Relaxed structures: TiOBr

The amount of Te in TiOBr was varied, by putting it in place of one Br atom in cells of 24 and 12 atoms. In each cell the atoms and the lattice relaxed.

Te substituting for Br in TiOBr (Pmmn), 12.5% Te, relaxed in r2SCAN+rVV10 (VASP):
{"group": "Fmm2", "cell": {"a": 8.014, "b": 13.536, "c": 16.331}, "sites": [["Br", "4a", 0, 0, 0.7835], ["Br", "8c", 0, 0.2469, 0.7838], ["Br", "16e", 0.2478, 0.1254, 0.4648], ["O", "4a", 0, 0, 0.0826], ["O", "4a", 0, 0, 0.6012], ["O", "8c", 0, 0.247, 0.0941], ["O", "16e", 0.2494, 0.1268, 0.6541], ["Te", "4a", 0, 0, 0.2987], ["Ti", "8b", 0.25, 0.25, 0.0826], ["Ti", "8c", 0, 0.1138, 0.1685], ["Ti", "8c", 0, 0.1295, 0.6642], ["Ti", "8d", 0.2414, 0, 0.0861]]}

Te substituting for Br in TiOBr (Pmmn), 12.5% Te, relaxed in rev-vdW-DF2 (VASP):
{"group": "Fmm2", "cell": {"a": 8.03, "b": 13.524, "c": 16.276}, "sites": [["Br", "4a", 0, 0, 0.7842], ["Br", "8c", 0, 0.2473, 0.7845], ["Br", "16e", 0.2484, 0.1255, 0.4641], ["O", "4a", 0, 0, 0.0824], ["O", "4a", 0, 0, 0.5993], ["O", "8c", 0, 0.2477, 0.0927], ["O", "16e", 0.2494, 0.1262, 0.6555], ["Te", "4a", 0, 0, 0.2994], ["Ti", "8b", 0.25, 0.25, 0.0835], ["Ti", "8c", 0, 0.1147, 0.168], ["Ti", "8c", 0, 0.1292, 0.6639], ["Ti", "8d", 0.2424, 0, 0.0856]]}

Te substituting for Br in TiOBr (Pmmn), 25% Te, relaxed in r2SCAN+rVV10 (VASP):
12
Lattice="-3.4252 3.8841 0 -3.4252 -3.8841 0 3.4252 0 8.522" pbc="T T T"
O -1.713 -1.942 0.406
O -1.713 1.942 0.643
Ti -5.138 0.013 0.747
Ti -1.713 -0.013 0.747
Br -3.425 0 2.698
Br 0 0 2.698
Te -1.713 -1.942 5.55
Br -1.713 1.942 5.912
Ti -0.191 -1.942 7.663
Ti 0.191 1.942 7.663
O -3.425 0 8.202
O 0 0 8.202

Te substituting for Br in TiOBr (Pmmn), 25% Te, relaxed in rev-vdW-DF2 (VASP):
12
Lattice="-3.4263 3.9153 0 -3.4263 -3.9153 0 3.4263 0 8.4627" pbc="T T T"
O -1.713 -1.958 0.415
O -1.713 1.958 0.648
Ti -5.139 0.008 0.727
Ti -1.713 -0.008 0.727
Br -3.426 0 2.691
Br 0 0 2.691
Te -1.713 -1.958 5.512
Br -1.713 1.958 5.848
Ti -0.177 -1.958 7.633
Ti 0.177 1.958 7.633
O -3.426 0 8.126
O 0 0 8.126
